Monoclinic Cs2GeS3 from first principles

This crystal was derived from Cs2SiS3 (C2/m) by replacing Si by Ge.

Structure relaxed by r2SCAN in a DFT program. Also run on that structure: the hybrid HSE06. Relaxed separately: PBEsol and the machine-learned potential PET-MAD-S 1.6.

Computing times, on virtual CPUs of a shared AMD EPYC server
Method | k-points | One run
r2SCAN | 4×4×3 | 89 s on 1 CPU
PBEsol | 4×4×3 | 46 s on 1 CPU
r2SCAN+D3(BJ)-ATM | 4×4×3 | 82 s on 1 CPU
HSE06 | 2×2×2 | 54 s on 1 CPU
HISS | 2×2×2 | 94 s on 1 CPU
PET-MAD-S 1.6 | n/a | under 1 s on 1 CPU
One run is the wall time to compute the 12-atom cell from scratch, at fixed geometry with those k-points, plus any analysis of its bands, orbitals and charges, which differs between methods.

The formation energy's elemental references include the S8 molecule.

data_Cs2GeS3
_symmetry_space_group_name_H-M 'C2/m'
_symmetry_Int_Tables_number 12
_cell_length_a 13.945
_cell_length_b 7.254
_cell_length_c 10.087
_cell_angle_alpha 90
_cell_angle_beta 125.17
_cell_angle_gamma 90
loop_
_atom_site_label
_atom_site_fract_x
_atom_site_fract_y
_atom_site_fract_z
Ge1 0.6153 0 0.1794
S1 0 0.2688 0
S2 0.2133 0 0.7766
S3 0.6103 0 0.3893
Cs1 0.0795 0 0.358
Cs2 0.302 0 0.1848

Cs has 7 S at 3.48 to 4.00 Å; Ge has 4 S at 2.16 to 2.31 Å.

Property | r2SCAN | HSE06 | PBEsol | PET-MAD-S 1.6
Band gap (eV) | 2.82 | 3.55 | 2.34 | n/a
Formation energy (eV/atom) | −1.170 | n/a | −1.013 | −1.179
Volume per atom (Å³) | 34.75 | n/a | 33.30 | 34.57
Mean static permittivity | 7.4 | n/a | 8.5 | n/a
Bulk modulus (GPa) | n/a | n/a | 15 | 16
Harmonic-mean electron mass (m_e) | 1.688 | n/a | 1.585 | n/a

In r2SCAN the gap is indirect; the valence edge is mainly S p; the conduction edge is mainly S p and Ge s.

At 0 K, r2SCAN finds no imaginary vibration at the zone centre.